Crystal record: Zr5Ru4Cu (P4/mmm)

The starting structure is a calculated one from the Alexandria database (agm003639321).

Method
Our DFT code relaxed the cell in r2SCAN, with our DFT code's soft PAW datasets, plane waves to 500 eV, Gaussian smearing of 0.1 eV. That geometry also served for the hybrid HSE06 (our DFT code). A copy was also relaxed with PBEsol (our DFT code) and the machine-learned potential MACE-MPA-0.

Computing times, on virtual CPUs of a shared AMD EPYC server
Method | k-points | One run
r2SCAN (our DFT code) | 10×10×2 | 60 s on 1 CPU
r2SCAN (GPAW) | 10×10×2 | not given
PBEsol (our DFT code) | 10×10×2 | 40 s on 1 CPU
r2SCAN+SOC (our DFT code) | 10×10×2 | 92 s on 2 CPUs
HSE06 (our DFT code) | 10×10×2 | 53 s on 6 CPUs
MACE-MPA-0 | n/a | under 1 s on 1 CPU
One run is the wall time to compute the 10-atom cell from scratch, at fixed geometry with those k-points, plus any analysis of its bands, orbitals and charges, which differs between methods.

HSE06 tends to make a metal's bands too wide and its moments too large, so a GGA is often nearer to measurement. The density of states is a broadened average over interpolated bands, and can be 20% or more from the value at the Fermi level itself.

Structure
The crystal is tetragonal (P4/mmm). Its primitive cell in extended XYZ format, in Å:
10
Lattice="3.2477 0 0 0 3.2477 0 0 0 16.4241" pbc="T T T"
Cu 1.624 1.624 8.212
Zr 0 0 0
Zr 0 0 3.276
Zr 0 0 13.148
Zr 0 0 6.553
Zr 0 0 9.871
Ru 1.624 1.624 1.638
Ru 1.624 1.624 14.786
Ru 1.624 1.624 4.917
Ru 1.624 1.624 11.507

Properties
Property | r2SCAN | HSE06 | PBEsol | MACE-MPA-0
Formation energy (eV/atom) | −0.603 | n/a | −0.533 | −0.527
Volume per atom (Å³) | 17.32 | n/a | 16.88 | 17.64
Bulk modulus (GPa) | n/a | n/a | 179 | 163
Density of states at E_F (states/eV per atom) | 0.43 | 0.34 | 0.48 | n/a
Shear modulus (GPa) | n/a | n/a | 73 | 56
Debye temperature from elasticity (K) | n/a | n/a | 369 | 325
Highest phonon at Γ (cm⁻¹) | n/a | n/a | 266 | 236

It has no band gap in r2SCAN. It has none in HSE06 either.

Stability
At 0 K, PBEsol finds no imaginary vibration at the zone centre.